Relaxed structures: VSn2Se6

In VSn2Se6, every Sn atom was replaced by Mo, Hf or W. Each began in the structure of VSn2Se6, and the atoms and the lattice relaxed within its symmetry.

VSn2Se6 (P-31m), not the ground state, relaxed in r2SCAN+rVV10 (our DFT code) (doubtful):
{"group": "P-31m", "cell": {"a": 6.545, "c": 5.927}, "sites": [["Se", "6k", 0, 0.3076, 0.2521], ["Sn", "2c", "1/3", "2/3", 0], ["V", "1a", 0, 0, 0]]}

VSn2Se6 (P-31m), not the ground state, relaxed in rVV10 (our DFT code) (doubtful):
{"group": "P-31m", "cell": {"a": 6.734, "c": 5.803}, "sites": [["Se", "6k", 0, 0.3019, 0.261], ["Sn", "2c", "1/3", "2/3", 0], ["V", "1a", 0, 0, 0]]}

VSn2Se6 (P-31m), not the ground state, relaxed in BEEF-vdW (VASP) (doubtful):
{"group": "P-31m", "cell": {"a": 6.682, "c": 6.15}, "sites": [["Se", "6k", 0, 0.3031, 0.2456], ["Sn", "2c", "1/3", "2/3", 0], ["V", "1a", 0, 0, 0]]}

VSn2Se6 (P-31m), not the ground state, relaxed in LDA (GPAW) (doubtful):
{"group": "P-31m", "cell": {"a": 6.532, "c": 5.515}, "sites": [["Se", "6k", 0, 0.3026, 0.2668], ["Sn", "2c", "1/3", "2/3", 0], ["V", "1a", 0, 0, 0]]}

VMo2Se6 (P-31m), unstable to distortion according to a learned potential, relaxed in rVV10 (our DFT code):
{"group": "P-31m", "cell": {"a": 5.844, "c": 6.411}, "sites": [["Mo", "2c", "1/3", "2/3", 0], ["Se", "6k", 0, 0.325, 0.2591], ["V", "1a", 0, 0, 0]]}

VMo2Se6 (P-31m), unstable to distortion according to a learned potential, relaxed in BEEF-vdW (VASP):
{"group": "P-31m", "cell": {"a": 5.773, "c": 6.929}, "sites": [["Mo", "2c", "1/3", "2/3", 0], ["Se", "6k", 0, 0.3246, 0.2403], ["V", "1a", 0, 0, 0]]}

VHf2Se6 (P-31m), spin-polarized, relaxed in rVV10 (our DFT code):
{"group": "P-31m", "cell": {"a": 6.395, "c": 6.129}, "sites": [["Hf", "2c", "1/3", "2/3", 0], ["Se", "6k", 0, 0.3207, 0.2575], ["V", "1a", 0, 0, 0]]}

VHf2Se6 (P-31m), spin-polarized, relaxed in BEEF-vdW (VASP):
{"group": "P-31m", "cell": {"a": 6.36, "c": 6.629}, "sites": [["Hf", "2c", "1/3", "2/3", 0], ["Se", "6k", 0, 0.3212, 0.2375], ["V", "1a", 0, 0, 0]]}

VW2Se6 (P-31m), unstable to distortion according to a learned potential, relaxed in rVV10 (our DFT code):
{"group": "P-31m", "cell": {"a": 5.856, "c": 6.427}, "sites": [["Se", "6k", 0, 0.3258, 0.258], ["V", "1a", 0, 0, 0], ["W", "2c", "1/3", "2/3", 0]]}

VW2Se6 (P-31m), unstable to distortion according to a learned potential, relaxed in BEEF-vdW (VASP):
{"group": "P-31m", "cell": {"a": 5.787, "c": 6.939}, "sites": [["Se", "6k", 0, 0.3256, 0.2394], ["V", "1a", 0, 0, 0], ["W", "2c", "1/3", "2/3", 0]]}

VW2Se6 (P-31m), unstable to distortion according to a learned potential, relaxed in LDA (GPAW):
{"group": "P-31m", "cell": {"a": 5.638, "c": 6.285}, "sites": [["Se", "6k", 0, 0.325, 0.261], ["V", "1a", 0, 0, 0], ["W", "2c", "1/3", "2/3", 0]]}
